Relaxed structures: Zr2S3Se

In Zr2S3Se, every Zr atom was replaced by Ti, Sn or Hf. Each began in the structure of Zr2S3Se, and the atoms and the lattice relaxed within its symmetry.

Zr2S3Se (C2/m), relaxed in r2SCAN+D3(BJ)-ATM:
{"group": "C2/m", "cell": {"a": 16.094, "b": 3.709, "c": 12.496, "beta": 128.51}, "sites": [["S", "4i", 0.0636, 0, 0.1958], ["S", "4i", 0.1856, 0, 0.5512], ["S", "4i", 0.1869, 0.5, 0.0539], ["Se", "4i", 0.0658, 0.5, 0.6871], ["Zr", "4i", 0.1251, 0, 0.8792], ["Zr", "4i", 0.1268, 0.5, 0.3741]]}

Ti2S3Se (C2/m), relaxed in r2SCAN+D3(BJ):
{"group": "C2/m", "cell": {"a": 13.064, "b": 3.435, "c": 11.899, "beta": 117.04}, "sites": [["S", "4i", 0.1301, 0, 0.2313], ["S", "4i", 0.1302, 0.5, 0.9824], ["S", "4i", 0.1306, 0.5, 0.4828], ["Se", "4i", 0.1163, 0, 0.7243], ["Ti", "4i", 0.2464, 0, 0.1221], ["Ti", "4i", 0.248, 0.5, 0.3761]]}

Ti2S3Se (C2/m), relaxed in rVV10:
{"group": "C2/m", "cell": {"a": 13.156, "b": 3.469, "c": 12.034, "beta": 117.14}, "sites": [["S", "4i", 0.1284, 0, 0.2304], ["S", "4i", 0.1291, 0.5, 0.9814], ["S", "4i", 0.1299, 0.5, 0.4831], ["Se", "4i", 0.1148, 0, 0.7235], ["Ti", "4i", 0.2447, 0, 0.1213], ["Ti", "4i", 0.247, 0.5, 0.376]]}

Ti2S3Se (C2/m), relaxed in r2SCAN+D3(BJ)-ATM:
{"group": "C2/m", "cell": {"a": 13.137, "b": 3.441, "c": 11.915, "beta": 117.01}, "sites": [["S", "4i", 0.1312, 0.5, 0.9829], ["S", "4i", 0.1312, 0, 0.2316], ["S", "4i", 0.1313, 0.5, 0.4827], ["Se", "4i", 0.1167, 0, 0.7242], ["Ti", "4i", 0.2468, 0, 0.1223], ["Ti", "4i", 0.2483, 0.5, 0.3762]]}

Ti2S3Se (C2/m), relaxed in HSE06+D3(BJ):
{"group": "C2/m", "cell": {"a": 12.645, "b": 3.387, "c": 11.715, "beta": 117.6}, "sites": [["S", "4i", 0.1249, 0, 0.2286], ["S", "4i", 0.1252, 0.5, 0.9795], ["S", "4i", 0.1263, 0.5, 0.481], ["Se", "4i", 0.1123, 0, 0.7222], ["Ti", "4i", 0.2466, 0, 0.122], ["Ti", "4i", 0.2476, 0.5, 0.3754]]}

Sn2S3Se (C2/m), relaxed in rVV10:
{"group": "C2/m", "cell": {"a": 16.188, "b": 3.787, "c": 12.311, "beta": 127.44}, "sites": [["S", "4i", 0.0638, 0, 0.191], ["S", "4i", 0.1854, 0.5, 0.0583], ["S", "4i", 0.189, 0, 0.5609], ["Se", "4i", 0.0664, 0.5, 0.6815], ["Sn", "4i", 0.1253, 0, 0.8777], ["Sn", "4i", 0.1259, 0.5, 0.375]]}

Sn2S3Se (C2/m), relaxed in r2SCAN+D3(BJ)-ATM:
{"group": "C2/m", "cell": {"a": 16.232, "b": 3.707, "c": 12.553, "beta": 129.07}, "sites": [["S", "4i", 0.0624, 0, 0.1962], ["S", "4i", 0.1855, 0.5, 0.053], ["S", "4i", 0.1903, 0, 0.558], ["Se", "4i", 0.0656, 0.5, 0.6847], ["Sn", "4i", 0.1257, 0, 0.876], ["Sn", "4i", 0.1257, 0.5, 0.3764]]}

Sn2S3Se (C2/m), relaxed in HSE06+D3(BJ):
{"group": "C2/m", "cell": {"a": 15.754, "b": 3.666, "c": 11.991, "beta": 127.76}, "sites": [["S", "4i", 0.0635, 0, 0.1908], ["S", "4i", 0.1861, 0.5, 0.0591], ["S", "4i", 0.189, 0, 0.5609], ["Se", "4i", 0.066, 0.5, 0.682], ["Sn", "4i", 0.1253, 0, 0.8778], ["Sn", "4i", 0.1257, 0.5, 0.3752]]}

Hf2S3Se (C2/m), relaxed in r2SCAN+D3(BJ):
{"group": "C2/m", "cell": {"a": 16.002, "b": 3.664, "c": 12.473, "beta": 128.95}, "sites": [["Hf", "4i", 0.1254, 0, 0.8782], ["Hf", "4i", 0.1265, 0.5, 0.3748], ["S", "4i", 0.0633, 0, 0.1966], ["S", "4i", 0.1862, 0.5, 0.0527], ["S", "4i", 0.1865, 0, 0.5522], ["Se", "4i", 0.066, 0.5, 0.6866]]}

Hf2S3Se (C2/m), relaxed in rVV10:
{"group": "C2/m", "cell": {"a": 15.969, "b": 3.704, "c": 12.443, "beta": 128.19}, "sites": [["Hf", "4i", 0.1251, 0, 0.8792], ["Hf", "4i", 0.1268, 0.5, 0.374], ["S", "4i", 0.0648, 0, 0.195], ["S", "4i", 0.1846, 0, 0.5519], ["S", "4i", 0.1855, 0.5, 0.0543], ["Se", "4i", 0.0674, 0.5, 0.6858]]}

Hf2S3Se (C2/m), relaxed in r2SCAN+D3(BJ)-ATM:
{"group": "C2/m", "cell": {"a": 16.075, "b": 3.668, "c": 12.565, "beta": 129.19}, "sites": [["Hf", "4i", 0.1255, 0, 0.8778], ["Hf", "4i", 0.1265, 0.5, 0.3751], ["S", "4i", 0.0631, 0, 0.1977], ["S", "4i", 0.1861, 0.5, 0.0515], ["S", "4i", 0.1868, 0, 0.5518], ["Se", "4i", 0.0659, 0.5, 0.6871]]}

Hf2S3Se (C2/m), relaxed in HSE06+D3(BJ):
{"group": "C2/m", "cell": {"a": 15.645, "b": 3.632, "c": 12.019, "beta": 127.97}, "sites": [["Hf", "4i", 0.1251, 0, 0.8799], ["Hf", "4i", 0.1268, 0.5, 0.3734], ["S", "4i", 0.0641, 0, 0.1905], ["S", "4i", 0.185, 0, 0.5552], ["S", "4i", 0.1873, 0.5, 0.0596], ["Se", "4i", 0.0662, 0.5, 0.6834]]}

Ti2S3Se (C2/m), held on the lattice of Zr2S3Se, relaxed in r2SCAN+D3(BJ):
{"group": "C2/m", "cell": {"a": 16.03, "b": 3.706, "c": 12.397, "beta": 128.29}, "sites": [["S", "4i", 0.0626, 0, 0.2061], ["S", "4i", 0.1874, 0.5, 0.0422], ["S", "4i", 0.1882, 0, 0.5441], ["Se", "4i", 0.0634, 0.5, 0.6946], ["Ti", "4i", 0.1188, 0, 0.8823], ["Ti", "4i", 0.1242, 0.5, 0.38]]}

Ti2S3Se (C2/m), held on the lattice of Zr2S3Se, relaxed in rVV10:
{"group": "C2/m", "cell": {"a": 15.991, "b": 3.739, "c": 12.404, "beta": 127.66}, "sites": [["S", "4i", 0.0646, 0, 0.2059], ["S", "4i", 0.1852, 0.5, 0.0418], ["S", "4i", 0.1865, 0, 0.5442], ["Se", "4i", 0.0654, 0.5, 0.694], ["Ti", "4i", 0.1161, 0, 0.884], ["Ti", "4i", 0.1228, 0.5, 0.3821]]}

Ti2S3Se (C2/m), held on the lattice of Zr2S3Se, relaxed in r2SCAN+D3(BJ)-ATM:
{"group": "C2/m", "cell": {"a": 16.103, "b": 3.71, "c": 12.491, "beta": 128.54}, "sites": [["S", "4i", 0.0625, 0, 0.2072], ["S", "4i", 0.1872, 0.5, 0.0409], ["S", "4i", 0.1885, 0, 0.5436], ["Se", "4i", 0.0632, 0.5, 0.695], ["Ti", "4i", 0.1188, 0, 0.8819], ["Ti", "4i", 0.1243, 0.5, 0.3803]]}

Ti2S3Se (C2/m), held on the lattice of Zr2S3Se, relaxed in HSE06+D3(BJ):
{"group": "C2/m", "cell": {"a": 15.639, "b": 3.657, "c": 11.945, "beta": 127.46}, "sites": [["S", "4i", 0.0617, 0, 0.2006], ["S", "4i", 0.187, 0, 0.5467], ["S", "4i", 0.1881, 0.5, 0.0485], ["Se", "4i", 0.063, 0.5, 0.6901], ["Ti", "4i", 0.1261, 0, 0.8797], ["Ti", "4i", 0.1298, 0.5, 0.3731]]}
